Relaxed structures: Ti3Pd4Ag

In Ti3Pd4Ag, one Pd atom in 16 (site 2 of 2) was replaced by Li, Zn or Au. All runs used one cell of 32 atoms, in which the atoms and the lattice relaxed.

Ti3Pd4Ag (Pmma), spin-polarized, relaxed in r2SCAN:
{"group": "Pmma", "cell": {"a": 9.146, "b": 5.687, "c": 4.76}, "sites": [["Ag", "2b", 0, 0.5, 0], ["Pd", "4h", 0, 0.247, 0.5], ["Pd", "4k", 0.25, 0.2465, 0.8697], ["Ti", "2a", 0, 0, 0], ["Ti", "2e", 0.25, 0, 0.3867], ["Ti", "2f", 0.25, 0.5, 0.3652]]}

Ti3Pd4Ag (Pmma), spin-polarized, relaxed in PBEsol:
{"group": "Pmma", "cell": {"a": 9.096, "b": 5.584, "c": 4.75}, "sites": [["Ag", "2b", 0, 0.5, 0], ["Pd", "4h", 0, 0.2473, 0.5], ["Pd", "4k", 0.25, 0.2466, 0.8687], ["Ti", "2a", 0, 0, 0], ["Ti", "2e", 0.25, 0, 0.3902], ["Ti", "2f", 0.25, 0.5, 0.3616]]}

Ti3Pd4Ag (Pmma), spin-polarized, relaxed in HSE06 (doubtful):
{"group": "Pmma", "cell": {"a": 9.154, "b": 5.69, "c": 4.767}, "sites": [["Ag", "2b", 0, 0.5, 0], ["Pd", "4h", 0, 0.2481, 0.5], ["Pd", "4k", 0.25, 0.2468, 0.8716], ["Ti", "2a", 0, 0, 0], ["Ti", "2e", 0.25, 0, 0.3873], ["Ti", "2f", 0.25, 0.5, 0.3693]]}

Li substituting for Pd (site 2 of 2) in Ti3Pd4Ag (Pmma), 1 in 16, spin-polarized, relaxed in r2SCAN:
32
Lattice="0 5.6858 4.7724 0 -5.6926 4.7803 9.1149 0 0" pbc="T T T"
Ti 6.836 0.007 1.823
Pd 4.561 -1.406 2.372
Pd 9.111 -1.406 2.372
Pd 4.609 1.396 2.368
Pd 9.064 1.396 2.368
Ti 2.279 0.002 2.932
Ti 2.279 -2.855 3.052
Ti 2.279 2.827 3.068
Li 6.836 1.517 4.135
Pd 6.836 -4.284 4.165
Pd 6.836 -1.265 4.207
Pd 6.836 4.299 4.155
Ag 4.562 -2.859 4.745
Ag 9.11 -2.859 4.745
Ti 0.085 -0.038 4.76
Ti 4.472 -0.038 4.76
Ag 4.619 2.797 4.768
Ag 9.053 2.797 4.768
Pd 2.279 -4.285 5.424
Pd 2.279 -1.429 5.443
Pd 2.279 1.416 5.419
Pd 2.279 4.264 5.402
Ti 6.836 -2.831 6.471
Ti 6.836 2.909 6.649
Ti 6.836 -0.014 6.673
Pd 4.59 1.374 7.114
Pd 9.083 1.374 7.114
Pd 4.565 -1.448 7.171
Pd 9.107 -1.448 7.171
Ti 2.279 0.012 7.723
Ti 0.029 -0.02 9.528
Ti 4.529 -0.02 9.528

Li substituting for Pd (site 2 of 2) in Ti3Pd4Ag (Pmma), 1 in 16, spin-polarized, relaxed in PBEsol:
32
Lattice="0 5.5873 4.7561 0 -5.591 4.7605 9.0691 0 0" pbc="T T T"
Ti 6.802 0.006 1.823
Pd 0.004 -1.385 2.381
Pd 4.531 -1.385 2.381
Pd 4.561 1.37 2.381
Pd 9.043 1.37 2.381
Ti 2.267 -0.009 2.887
Ti 2.267 -2.81 3.042
Ti 2.267 2.791 3.053
Pd 6.802 -4.194 4.128
Li 6.802 1.488 4.105
Pd 6.802 4.221 4.11
Pd 6.802 -1.254 4.184
Ag 4.536 -2.809 4.744
Ag 9.068 -2.809 4.744
Ti 0.007 5.573 4.747
Ti 4.528 5.573 4.747
Ti 0.068 -0.036 4.758
Ti 4.467 -0.036 4.758
Ag 4.591 2.753 4.759
Ag 9.013 2.753 4.759
Pd 2.267 -4.218 5.393
Pd 2.267 -1.394 5.411
Pd 2.267 1.385 5.386
Pd 2.267 4.193 5.377
Ti 6.802 -2.803 6.444
Ti 6.802 0.005 6.635
Ti 6.802 2.884 6.568
Pd 4.541 -1.416 7.148
Pd 9.063 -1.416 7.148
Pd 4.554 1.359 7.104
Pd 9.05 1.359 7.104
Ti 2.267 0.013 7.672

Zn substituting for Pd (site 2 of 2) in Ti3Pd4Ag (Pmma), 1 in 16, spin-polarized, relaxed in r2SCAN:
32
Lattice="0 5.6732 4.7835 0 -5.6659 4.775 9.1311 0 0" pbc="T T T"
Ti 6.848 -0.009 1.775
Pd 0.006 -1.399 2.386
Pd 4.56 -1.399 2.386
Pd 4.615 1.401 2.409
Pd 9.082 1.401 2.409
Ti 2.283 0.004 2.931
Ti 2.283 -2.836 3.048
Ti 2.283 2.827 3.062
Pd 6.848 -4.262 4.138
Zn 6.848 1.447 4.127
Pd 6.848 4.258 4.108
Pd 6.848 -1.291 4.153
Ag 4.572 -2.835 4.771
Ag 9.125 -2.835 4.771
Ti 0.062 -0.017 4.785
Ti 4.503 -0.017 4.785
Ag 4.604 2.815 4.79
Ag 9.092 2.815 4.79
Pd 2.283 -4.269 5.429
Pd 2.283 -1.409 5.435
Pd 2.283 1.409 5.424
Pd 2.283 4.261 5.412
Ti 6.848 -2.828 6.477
Ti 6.848 0.044 6.604
Ti 6.848 2.865 6.584
Pd 4.573 -1.41 7.168
Pd 9.123 -1.41 7.168
Pd 0.004 1.398 7.168
Pd 4.562 1.398 7.168
Ti 2.283 0.004 7.727
Ti 0.012 0.002 9.553
Ti 4.553 0.002 9.553

Zn substituting for Pd (site 2 of 2) in Ti3Pd4Ag (Pmma), 1 in 16, spin-polarized, relaxed in PBEsol:
32
Lattice="0 5.5772 4.7641 0 -5.5745 4.7609 9.0817 0 0" pbc="T T T"
Ti 6.811 -0.037 1.784
Pd 0.006 -1.38 2.382
Pd 4.534 -1.38 2.382
Pd 4.583 1.375 2.4
Pd 9.04 1.375 2.4
Ti 2.27 0.004 2.907
Ti 2.27 -2.786 3.046
Ti 2.27 2.781 3.055
Pd 6.811 -4.193 4.128
Zn 6.811 1.421 4.104
Pd 6.811 4.185 4.081
Pd 6.811 -1.268 4.151
Ag 4.546 -2.79 4.757
Ag 9.077 -2.79 4.757
Ti 0.066 -0.019 4.77
Ti 4.475 -0.019 4.77
Ag 4.578 2.767 4.772
Ag 9.044 2.767 4.772
Pd 2.27 -4.201 5.411
Pd 2.27 -1.385 5.416
Pd 2.27 1.383 5.406
Pd 2.27 4.19 5.392
Ti 6.811 -2.793 6.45
Ti 6.811 2.822 6.544
Ti 6.811 0.057 6.589
Pd 4.549 -1.391 7.143
Pd 9.073 -1.391 7.143
Pd 0.006 1.371 7.142
Pd 4.534 1.371 7.142
Ti 2.27 0.001 7.692
Ti 0.01 -0.002 9.52
Ti 4.531 -0.002 9.52

Au substituting for Pd (site 2 of 2) in Ti3Pd4Ag (Pmma), 1 in 16, spin-polarized, relaxed in r2SCAN:
32
Lattice="0 5.6921 4.7779 0 -5.6876 4.7727 9.159 0 0" pbc="T T T"
Ti 6.869 -0.014 1.785
Pd 0.004 -1.401 2.391
Pd 4.576 -1.401 2.391
Pd 0.007 1.41 2.39
Pd 4.572 1.41 2.39
Ti 2.29 0.003 2.929
Ti 2.29 -2.844 3.028
Ti 2.29 2.849 3.035
Pd 6.869 -4.286 4.139
Pd 6.869 -1.4 4.143
Pd 6.869 4.285 4.137
Au 6.869 1.402 4.156
Ti 0.005 -5.685 4.774
Ti 4.575 -5.685 4.774
Ag 0 -2.844 4.772
Ag 4.58 -2.844 4.772
Ti 0.038 -0.011 4.785
Ti 4.541 -0.011 4.785
Ag 0.015 2.859 4.784
Ag 4.564 2.859 4.784
Pd 2.29 -4.284 5.398
Pd 2.29 -1.408 5.406
Pd 2.29 1.403 5.41
Pd 2.29 4.296 5.406
Ti 6.869 -2.84 6.488
Ti 6.869 -0.002 6.631
Ti 6.869 2.864 6.56
Pd 0 -1.404 7.16
Pd 4.58 -1.404 7.16
Pd 0.004 1.409 7.168
Pd 4.576 1.409 7.168
Ti 2.29 0 7.706

Au substituting for Pd (site 2 of 2) in Ti3Pd4Ag (Pmma), 1 in 16, spin-polarized, relaxed in PBEsol:
32
Lattice="0 5.5883 4.7685 0 -5.5839 4.7633 9.1049 0 0" pbc="T T T"
Ti 6.829 -0.033 1.792
Pd 0.005 -1.378 2.386
Pd 4.548 -1.378 2.386
Pd 0.004 1.385 2.383
Pd 4.549 1.385 2.383
Ti 2.276 0.004 2.914
Ti 2.276 -2.793 3.043
Ti 2.276 2.797 3.05
Pd 6.829 -4.208 4.133
Pd 6.829 -1.373 4.132
Au 6.829 1.377 4.135
Pd 6.829 4.209 4.119
Ti 0.011 -5.58 4.761
Ti 4.541 -5.58 4.761
Ag 0 -2.792 4.762
Ag 4.552 -2.792 4.762
Ti 0.042 -0.01 4.777
Ti 4.51 -0.01 4.777
Ag 0.013 2.806 4.772
Ag 4.54 2.806 4.772
Pd 2.276 -4.202 5.401
Pd 2.276 -1.381 5.403
Pd 2.276 1.379 5.406
Pd 2.276 4.215 5.404
Ti 6.829 -2.792 6.462
Ti 6.829 2.812 6.529
Ti 6.829 0.015 6.628
Pd 4.555 -1.38 7.143
Pd 9.102 -1.38 7.143
Pd 0.004 1.385 7.151
Pd 4.549 1.385 7.151
Ti 2.276 0 7.686
